Relaxed structures: InGaAlAs3

Shear strain was applied to InGaAlAs3 between [0001] and [11-20]. The strain is the decrease of the right angle between them, in hundredths of a radian. Indices refer to the conventional cell of the ordered crystal (P3m1). Only the atoms relaxed in the strained cells.

InGaAlAs3 (P3m1), +1.8% shear strain between [0001] and [11-20], relaxed in PBEsol (VASP):
6
Lattice="0.0185 2.0529 -3.5557 0.0185 2.0529 3.5557 10.0899 0.0907 0" pbc="T T T"
As 4.368 2.087 -1.185
Al 6.814 2.122 -1.185
As 7.564 0.069 0
Ga 10.062 4.193 0
As 0.735 2.049 1.185
In 3.361 2.091 1.185

InGaAlAs3 (P3m1), +3.6% shear strain between [0001] and [11-20], relaxed in PBEsol (VASP):
6
Lattice="0.037 2.0529 -3.5557 0.037 2.0529 3.5557 10.0899 0.1815 0" pbc="T T T"
As 4.387 2.121 -1.186
Al 6.832 2.192 -1.185
As 7.563 0.138 0.001
Ga 10.099 4.281 0
As 0.754 2.046 1.185
In 3.38 2.129 1.185

InGaAlAs3 (P3m1), +5.4% shear strain between [0001] and [11-20], relaxed in PBEsol (VASP):
6
Lattice="0.0555 2.0529 -3.5557 0.0555 2.0529 3.5557 10.0899 0.2722 0" pbc="T T T"
As 4.405 2.157 -1.187
Al 6.85 2.262 -1.184
As 7.563 0.207 0.001
Ga 10.136 4.367 0.001
As 0.773 2.041 1.186
In 3.398 2.168 1.183
